Relaxed structures: SrWO4

In SrWO4, one W atom in 4 was replaced by Fe, Sn or Au. All runs used one cell of 24 atoms, in which the atoms and the lattice relaxed.

Fe substituting for W in SrWO4 (C2/c), 1 in 4, spin-polarized, relaxed in r2SCAN:
24
Lattice="-2.6902 -2.6886 6.013 2.6902 2.6886 6.013 -5.3817 5.3785 0" pbc="T T T"
O -3.981 4.645 2.001
O -1.533 0.717 2.096
Fe -2.691 0 3.021
Sr 0 2.689 3.04
O -1.974 -1.155 3.948
O -3.407 1.156 3.948
O -1.959 4.088 3.982
O -3.424 6.668 3.982
O -4.66 4.086 4.997
O -0.708 1.331 5.082
Sr -2.668 2.678 6.012
Sr 2.667 2.699 6.012
W -5.368 5.379 6.013
W -0.015 5.377 6.013
O -1.28 -0.727 7.017
O -4.101 0.727 7.017
O -1.345 4.673 6.956
O -4.037 6.084 6.956
O -4.092 3.423 8.014
O -1.158 1.972 8.109
W -5.381 2.69 9.005
Sr -2.691 5.378 8.986
O -3.412 3.982 11.01
O -1.983 1.358 11.095

Fe substituting for W in SrWO4 (C2/c), 1 in 4, spin-polarized, relaxed in PBEsol (doubtful: it relaxed to a cell whose proportions differ from the given one's by over 8%):
24
Lattice="-2.6769 -2.6755 5.9681 2.6769 2.6755 5.9681 -5.3555 5.3527 0" pbc="T T T"
O -3.966 4.61 1.976
O -1.525 0.729 2.07
Fe -2.677 0 2.998
Sr 0 2.676 3.018
O -1.949 -1.15 3.93
O -3.406 1.151 3.93
O -1.937 4.064 3.962
O -3.42 6.64 3.962
O -4.625 4.063 4.948
O -0.715 1.332 5.039
Sr -2.655 2.666 5.967
Sr 2.654 2.686 5.967
W -5.341 5.353 5.968
W -0.015 5.351 5.968
O -1.347 4.64 6.911
O -4.009 6.065 6.911
O -1.277 -0.736 6.975
O -4.078 0.737 6.975
O -4.068 3.419 7.944
O -1.153 1.947 8.038
W -5.355 2.677 8.937
Sr -2.678 5.352 8.918
O -3.408 3.966 10.916
O -1.963 1.344 11.007

Fe substituting for W in SrWO4 (C2/c), 1 in 4, spin-polarized, relaxed in HSE06:
24
Lattice="-2.6976 -2.6952 6.0473 2.6976 2.6952 6.0473 -5.3948 5.39 0" pbc="T T T"
O -3.989 4.671 2.024
O -1.542 0.699 2.121
Fe -2.698 0 3.037
Sr 0 2.695 3.064
O -2 -1.155 3.954
O -3.395 1.154 3.954
O -1.98 4.098 3.992
O -3.415 6.682 3.992
O -4.692 4.098 5.035
O -0.697 1.332 5.124
Sr -2.669 2.692 6.047
Sr 2.67 2.698 6.047
W -5.384 5.389 6.05
W -0.011 5.391 6.05
O -1.283 -0.716 7.046
O -4.112 0.716 7.046
O -1.344 4.702 6.986
O -4.05 6.078 6.986
O -4.103 3.414 8.071
O -1.156 1.996 8.169
Sr -2.697 5.39 9.033
W -5.395 2.695 9.054
O -3.4 3.987 11.082
O -2 1.363 11.172

Sn substituting for W in SrWO4 (C2/c), 1 in 4, spin-polarized, relaxed in r2SCAN:
24
Lattice="-2.8537 -2.7139 5.8613 2.8537 2.7139 5.8613 -5.5241 5.246 0" pbc="T T T"
Sr -5.505 5.215 0.035
W -2.665 2.556 0.199
O -1.479 1.097 1.712
O -4.038 4.442 2.017
Sr 0.031 2.673 2.942
Sr -5.584 2.582 3.003
O -1.988 -1.299 3.883
O -3.656 1.217 3.883
O -1.978 4.046 3.93
O -3.483 6.546 3.93
O -0.881 1.164 4.871
O -4.81 4.117 5.043
Sr -2.81 2.663 5.896
W -0.126 0.075 6.06
O -1.355 -0.957 6.866
O -4.289 0.875 6.866
O -1.157 4.407 6.972
O -4.304 6.185 6.972
O -1.312 1.534 7.574
O -4.277 3.435 7.878
Sn 0.031 2.673 8.355
W -5.584 2.582 8.773
O -1.909 1.468 10.732
O -3.504 3.761 10.904

Sn substituting for W in SrWO4 (C2/c), 1 in 4, spin-polarized, relaxed in PBEsol (doubtful: it relaxed to a cell whose proportions differ from the given one's by over 8%):
24
Lattice="-2.7611 -2.7198 5.8216 2.7611 2.7198 5.8216 -5.4392 5.3567 0" pbc="T T T"
Sr -5.407 5.336 0.021
W -2.609 2.585 0.148
O -1.525 1.084 1.702
O -4.013 4.565 1.975
Sr -5.474 2.662 2.939
Sr 0.007 2.704 2.919
W -2.713 5.382 2.905
O -1.832 -1.336 3.938
O -3.677 1.304 3.938
O -1.964 4.116 3.916
O -3.462 6.649 3.916
O -0.909 1.243 4.818
O -4.774 4.225 4.939
Sr -2.78 2.708 5.842
W -0.139 0.103 5.97
O -1.247 4.549 6.834
O -4.179 6.215 6.834
O -1.325 -0.91 6.868
O -4.183 0.877 6.868
O -1.222 1.604 7.524
O -4.174 3.479 7.797
Sn 0.007 2.704 8.588
O -1.839 1.445 10.639
O -3.412 3.819 10.761

Sn substituting for W in SrWO4 (C2/c), 1 in 4, spin-polarized, relaxed in HSE06:
24
Lattice="-2.8646 -2.7169 5.9168 2.8646 2.7169 5.9168 -5.5359 5.2421 0" pbc="T T T"
Sr -5.507 5.211 0.044
W -2.659 2.538 0.209
O -1.469 1.086 1.72
O -4.045 4.463 2.062
Sr -5.599 2.578 3.027
Sr 0.034 2.673 2.963
W -2.734 5.294 2.956
O -2.027 -1.305 3.876
O -3.634 1.218 3.876
O -2 4.037 3.965
O -3.468 6.552 3.965
O -0.869 1.179 4.938
O -4.837 4.13 5.122
Sr -2.826 2.661 5.961
W -0.138 0.092 6.126
O -1.374 -0.935 6.907
O -4.287 0.848 6.907
O -1.137 4.4 7.052
O -4.332 6.189 7.052
O -1.328 1.544 7.637
O -4.288 3.409 7.979
Sn 0.034 2.673 8.366
O -1.928 1.451 10.855
O -3.496 3.742 11.039

Au substituting for W in SrWO4 (C2/c), 1 in 4, spin-polarized, relaxed in r2SCAN:
24
Lattice="-2.7015 -2.7214 6.0141 2.7015 2.7214 6.0141 -5.4393 5.4793 0" pbc="T T T"
O -3.922 4.636 1.946
O -0.926 0.42 2.516
Sr -0.009 2.731 3.145
O -3.109 1.803 3.483
O -1.908 4.279 4.02
O -3.549 6.661 4.02
O -4.894 4.189 4.958
O -0.827 1.383 5.225
W -0.005 0.031 6.036
Sr -8.039 2.715 5.984
Sr -2.821 2.782 5.984
W -0.013 5.43 6.036
O -1.41 4.714 6.869
O -4.047 6.226 6.869
O -1.276 -0.667 7.084
O -4.145 0.685 7.084
O -4.237 3.583 7.96
O -1.793 2.32 8.53
Sr -2.729 5.47 8.904
W -5.43 2.749 8.992
Au -0.009 2.731 9.013
O 0.39 0.937 9.497
O -3.265 4.03 10.972
O -1.892 1.356 11.239

Au substituting for W in SrWO4 (C2/c), 1 in 4, spin-polarized, relaxed in PBEsol:
24
Lattice="-2.6993 -2.7039 5.9676 2.6993 2.7039 5.9676 -5.4211 5.4303 0" pbc="T T T"
O -3.911 4.581 1.908
O -0.92 0.42 2.506
Au -2.705 0.006 2.984
Sr -0.006 2.71 3.115
O -3.116 1.794 3.466
O -1.892 4.237 3.987
O -3.54 6.612 3.987
O -4.854 4.139 4.912
O -0.821 1.373 5.179
Sr -8.03 2.69 5.938
Sr -2.801 2.751 5.938
W 0.007 0.024 5.996
W -0.018 5.395 5.996
O -1.413 4.661 6.825
O -4.019 6.189 6.825
O -1.274 -0.677 7.038
O -4.136 0.688 7.038
O -4.221 3.564 7.876
O -1.791 2.295 8.473
Sr -2.716 5.425 8.838
W -5.415 2.721 8.907
O 0.405 0.921 9.434
O -3.278 4.006 10.88
O -1.889 1.342 11.147

Au substituting for W in SrWO4 (C2/c), 1 in 4, spin-polarized, relaxed in HSE06:
24
Lattice="-2.7175 -2.7654 6.0609 2.7175 2.7654 6.0609 -5.4319 5.5286 0" pbc="T T T"
W -2.691 2.722 0.044
O -3.925 4.706 1.941
O -0.915 0.462 2.639
Au -2.717 -0.001 3.07
Sr 0.001 2.765 3.219
O -3.106 1.827 3.467
O -1.916 4.347 4.007
O -3.515 6.711 4.007
O -4.947 4.261 5.003
O -0.838 1.41 5.323
Sr -2.854 2.862 5.943
W -0.025 0.042 6.105
O -1.398 4.789 6.893
O -4.033 6.269 6.893
O -1.274 -0.657 7.159
O -4.159 0.656 7.159
O -4.223 3.587 8.002
O -1.801 2.303 8.7
W -5.433 2.764 9.015
Sr -2.715 5.529 8.955
O 0.39 0.938 9.528
O -3.201 4.032 11.064
O -1.878 1.354 11.384
Sr -5.294 5.431 12.004
